Relaxed structures: VAl3

In VAl3, one V atom in 9 was replaced by Ca, Ge or Re. All runs used one cell of 36 atoms, in which the atoms and the lattice relaxed.

VAl3 (I4/mmm), relaxed in vdW-DF2 (VASP):
{"group": "I4/mmm", "cell": {"a": 3.793, "c": 8.396}, "sites": [["Al", "2b", 0, 0, 0.5], ["Al", "4d", 0, 0.5, 0.25], ["V", "2a", 0, 0, 0]]}

Ca substituting for V in VAl3 (I4/mmm), 1 in 9, relaxed in r2SCAN (our DFT code):
{"group": "I4/mmm", "cell": {"a": 11.348, "c": 8.358}, "sites": [["Al", "2b", 0, 0, 0.5], ["Al", "4d", 0, 0.5, 0.25], ["Al", "8h", 0.1735, 0.1735, 0], ["Al", "8j", 0, 0.3346, 0.5], ["Al", "16k", 0.1664, 0.3336, 0.25], ["Al", "16n", 0, 0.1708, 0.2572], ["Ca", "2a", 0, 0, 0], ["V", "8h", 0.1661, 0.1661, 0.5], ["V", "8i", 0, 0.3321, 0]]}

Ca substituting for V in VAl3 (I4/mmm), 1 in 9, relaxed in PBEsol (our DFT code):
{"group": "I4/mmm", "cell": {"a": 11.327, "c": 8.359}, "sites": [["Al", "2b", 0, 0, 0.5], ["Al", "4d", 0, 0.5, 0.25], ["Al", "8h", 0.1731, 0.1731, 0], ["Al", "8j", 0, 0.3345, 0.5], ["Al", "16k", 0.1665, 0.3335, 0.25], ["Al", "16n", 0, 0.1706, 0.2569], ["Ca", "2a", 0, 0, 0], ["V", "8h", 0.1661, 0.1661, 0.5], ["V", "8i", 0, 0.3322, 0]]}

Ca substituting for V in VAl3 (I4/mmm), 1 in 9, relaxed in vdW-DF2 (VASP):
{"group": "I4/mmm", "cell": {"a": 11.499, "c": 8.522}, "sites": [["Al", "2b", 0, 0, 0.5], ["Al", "4d", 0, 0.5, 0.25], ["Al", "8h", 0.1737, 0.1737, 0], ["Al", "8j", 0, 0.3344, 0.5], ["Al", "16k", 0.1664, 0.3336, 0.25], ["Al", "16n", 0, 0.1706, 0.2572], ["Ca", "2a", 0, 0, 0], ["V", "8h", 0.1658, 0.1658, 0.5], ["V", "8i", 0, 0.3322, 0]]}

Ca substituting for V in VAl3 (I4/mmm), 1 in 9, relaxed in HSE06 (our DFT code):
{"group": "I4/mmm", "cell": {"a": 11.321, "c": 8.371}, "sites": [["Al", "2b", 0, 0, 0.5], ["Al", "4d", 0, 0.5, 0.25], ["Al", "8h", 0.1742, 0.1742, 0], ["Al", "8j", 0, 0.3349, 0.5], ["Al", "16k", 0.1663, 0.3337, 0.25], ["Al", "16n", 0, 0.1706, 0.258], ["Ca", "2a", 0, 0, 0], ["V", "8h", 0.166, 0.166, 0.5], ["V", "8i", 0, 0.3318, 0]]}

Ca substituting for V in VAl3 (I4/mmm), 1 in 9, relaxed in HISS (our DFT code):
{"group": "I4/mmm", "cell": {"a": 11.276, "c": 8.332}, "sites": [["Al", "2b", 0, 0, 0.5], ["Al", "4d", 0, 0.5, 0.25], ["Al", "8h", 0.1745, 0.1745, 0], ["Al", "8j", 0, 0.3352, 0.5], ["Al", "16k", 0.1662, 0.3338, 0.25], ["Al", "16n", 0, 0.1707, 0.2583], ["Ca", "2a", 0, 0, 0], ["V", "8h", 0.1661, 0.1661, 0.5], ["V", "8i", 0, 0.3316, 0]]}

Ge substituting for V in VAl3 (I4/mmm), 1 in 9, relaxed in r2SCAN (our DFT code):
{"group": "I4/mmm", "cell": {"a": 11.345, "c": 8.232}, "sites": [["Al", "2b", 0, 0, 0.5], ["Al", "4d", 0, 0.5, 0.25], ["Al", "8h", 0.1705, 0.1705, 0], ["Al", "8j", 0, 0.3343, 0.5], ["Al", "16k", 0.1666, 0.3334, 0.25], ["Al", "16n", 0, 0.1709, 0.2536], ["Ge", "2a", 0, 0, 0], ["V", "8h", 0.165, 0.165, 0.5], ["V", "8i", 0, 0.3337, 0]]}

Ge substituting for V in VAl3 (I4/mmm), 1 in 9, relaxed in PBEsol (our DFT code):
{"group": "I4/mmm", "cell": {"a": 11.331, "c": 8.239}, "sites": [["Al", "2b", 0, 0, 0.5], ["Al", "4d", 0, 0.5, 0.25], ["Al", "8h", 0.1705, 0.1705, 0], ["Al", "8j", 0, 0.3344, 0.5], ["Al", "16k", 0.1666, 0.3334, 0.25], ["Al", "16n", 0, 0.1711, 0.2537], ["Ge", "2a", 0, 0, 0], ["V", "8h", 0.1648, 0.1648, 0.5], ["V", "8i", 0, 0.334, 0]]}

Ge substituting for V in VAl3 (I4/mmm), 1 in 9, relaxed in vdW-DF2 (VASP):
{"group": "I4/mmm", "cell": {"a": 11.505, "c": 8.417}, "sites": [["Al", "2b", 0, 0, 0.5], ["Al", "4d", 0, 0.5, 0.25], ["Al", "8h", 0.1712, 0.1712, 0], ["Al", "8j", 0, 0.3347, 0.5], ["Al", "16k", 0.1666, 0.3334, 0.25], ["Al", "16n", 0, 0.1713, 0.2557], ["Ge", "2a", 0, 0, 0], ["V", "8h", 0.165, 0.165, 0.5], ["V", "8i", 0, 0.3333, 0]]}

Ge substituting for V in VAl3 (I4/mmm), 1 in 9, relaxed in HSE06 (our DFT code):
{"group": "I4/mmm", "cell": {"a": 11.318, "c": 8.258}, "sites": [["Al", "2b", 0, 0, 0.5], ["Al", "4d", 0, 0.5, 0.25], ["Al", "8h", 0.1716, 0.1716, 0], ["Al", "8j", 0, 0.3348, 0.5], ["Al", "16k", 0.1665, 0.3335, 0.25], ["Al", "16n", 0, 0.1707, 0.2554], ["Ge", "2a", 0, 0, 0], ["V", "8h", 0.1652, 0.1652, 0.5], ["V", "8i", 0, 0.3327, 0]]}

Ge substituting for V in VAl3 (I4/mmm), 1 in 9, relaxed in HISS (our DFT code):
{"group": "I4/mmm", "cell": {"a": 11.286, "c": 8.202}, "sites": [["Al", "2b", 0, 0, 0.5], ["Al", "4d", 0, 0.5, 0.25], ["Al", "8h", 0.1721, 0.1721, 0], ["Al", "8j", 0, 0.3351, 0.5], ["Al", "16k", 0.1665, 0.3335, 0.25], ["Al", "16n", 0, 0.1708, 0.2551], ["Ge", "2a", 0, 0, 0], ["V", "8h", 0.165, 0.165, 0.5], ["V", "8i", 0, 0.3325, 0]]}

Re substituting for V in VAl3 (I4/mmm), 1 in 9, relaxed in r2SCAN (our DFT code):
{"group": "I4/mmm", "cell": {"a": 11.249, "c": 8.209}, "sites": [["Al", "2b", 0, 0, 0.5], ["Al", "4d", 0, 0.5, 0.25], ["Al", "8h", 0.1677, 0.1677, 0], ["Al", "8j", 0, 0.3339, 0.5], ["Al", "16k", 0.1667, 0.3333, 0.25], ["Al", "16n", 0, 0.1674, 0.2515], ["Re", "2a", 0, 0, 0], ["V", "8h", 0.1658, 0.1658, 0.5], ["V", "8i", 0, 0.3327, 0]]}

Re substituting for V in VAl3 (I4/mmm), 1 in 9, relaxed in PBEsol (our DFT code):
{"group": "I4/mmm", "cell": {"a": 11.23, "c": 8.218}, "sites": [["Al", "2b", 0, 0, 0.5], ["Al", "4d", 0, 0.5, 0.25], ["Al", "8h", 0.1676, 0.1676, 0], ["Al", "8j", 0, 0.3338, 0.5], ["Al", "16k", 0.1666, 0.3334, 0.25], ["Al", "16n", 0, 0.1674, 0.2513], ["Re", "2a", 0, 0, 0], ["V", "8h", 0.1657, 0.1657, 0.5], ["V", "8i", 0, 0.3335, 0]]}

Re substituting for V in VAl3 (I4/mmm), 1 in 9, relaxed in vdW-DF2 (VASP):
{"group": "I4/mmm", "cell": {"a": 11.4, "c": 8.371}, "sites": [["Al", "2b", 0, 0, 0.5], ["Al", "4d", 0, 0.5, 0.25], ["Al", "8h", 0.1681, 0.1681, 0], ["Al", "8j", 0, 0.3341, 0.5], ["Al", "16k", 0.1666, 0.3334, 0.25], ["Al", "16n", 0, 0.1677, 0.2519], ["Re", "2a", 0, 0, 0], ["V", "8h", 0.1657, 0.1657, 0.5], ["V", "8i", 0, 0.3332, 0]]}

Re substituting for V in VAl3 (I4/mmm), 1 in 9, relaxed in r2SCAN+SOC (our DFT code):
{"group": "I4/mmm", "cell": {"a": 11.25, "c": 8.209}, "sites": [["Al", "2b", 0, 0, 0.5], ["Al", "4d", 0, 0.5, 0.25], ["Al", "8h", 0.1677, 0.1677, 0], ["Al", "8j", 0, 0.3339, 0.5], ["Al", "16k", 0.1667, 0.3333, 0.25], ["Al", "16n", 0, 0.1674, 0.2514], ["Re", "2a", 0, 0, 0], ["V", "8h", 0.1657, 0.1657, 0.5], ["V", "8i", 0, 0.3328, 0]]}

Re substituting for V in VAl3 (I4/mmm), 1 in 9, relaxed in HSE06 (our DFT code):
{"group": "I4/mmm", "cell": {"a": 11.223, "c": 8.213}, "sites": [["Al", "2b", 0, 0, 0.5], ["Al", "4d", 0, 0.5, 0.25], ["Al", "8h", 0.168, 0.168, 0], ["Al", "8j", 0, 0.334, 0.5], ["Al", "16k", 0.1668, 0.3332, 0.25], ["Al", "16n", 0, 0.1675, 0.2523], ["Re", "2a", 0, 0, 0], ["V", "8h", 0.1659, 0.1659, 0.5], ["V", "8i", 0, 0.3313, 0]]}

Re substituting for V in VAl3 (I4/mmm), 1 in 9, relaxed in HISS (our DFT code):
{"group": "I4/mmm", "cell": {"a": 11.182, "c": 8.171}, "sites": [["Al", "2b", 0, 0, 0.5], ["Al", "4d", 0, 0.5, 0.25], ["Al", "8h", 0.1681, 0.1681, 0], ["Al", "8j", 0, 0.334, 0.5], ["Al", "16k", 0.1668, 0.3332, 0.25], ["Al", "16n", 0, 0.1675, 0.2525], ["Re", "2a", 0, 0, 0], ["V", "8h", 0.166, 0.166, 0.5], ["V", "8i", 0, 0.3311, 0]]}
